Crystal record: In2SbAl2As5 (R3m)

In2SbAl2As5 was built from In2GaAl2P5 (R3m; itself made from InP by substitution) by replacing P by As, then replacing Ga by Sb.

Method
The geometry is from PBEsol (420 eV cutoff) under symmetry constraints. Values from the machine-learned potential PET-MAD-S 1.6 and r2SCAN follow a separate relaxation.

Computing times, on virtual CPUs of a shared Intel Xeon (Granite Rapids) server
Method | k-points | One run
PBEsol | 8×8×8 | 2.8 min on 2 CPUs
r2SCAN | 8×8×8 | 2.5 min on 2 CPUs
PET-MAD-S 1.6 | n/a | under 1 s on 1 CPU
One run is the wall time to compute the 10-atom cell from scratch, at fixed geometry with those k-points, plus any analysis of its bands, orbitals and charges, which differs between methods.

A machine-learned potential finds that this structure, once disturbed, distorts and gains at least 55 meV per atom. The density of states is a broadened average over interpolated bands, and can be 20% or more from the value at the Fermi level itself.

Properties
Formation energy (eV/atom): PBEsol gives −0.113, PET-MAD-S 1.6 gives −0.262, r2SCAN gives −0.267
Volume per atom (Å³): PBEsol gives 26.94, PET-MAD-S 1.6 gives 27.15, r2SCAN gives 27.27
Density of states at E_F (states/eV per atom): PBEsol gives 0.27, r2SCAN gives 0.20

It has no band gap in PBEsol. The tight-binding model GFN1-xTB has no result, as it failed a test of convergence.

Stability
At 0 K, PET-MAD-S 1.6 finds a vibration that is very soft or unstable.

Structure
The crystal is trigonal (R3m). Its primitive cell in fractional coordinates:
a, b, c = 4.14, 4.14, 18.308 Å; α, β, γ = 96.49°, 83.51°, 120°
Al 0.4042 0.5958 0.7875
Al 0.7967 0.2033 0.61
As 0.0575 0.9425 0.8276
As 0.4498 0.5502 0.6505
As 0.842 0.158 0.474
As 0.2421 0.7579 0.2737
As 0.6561 0.3439 0.0318
Sb 0.6001 0.3999 0.1998
In 0.0086 0.9914 0.9742
In 0.193 0.807 0.421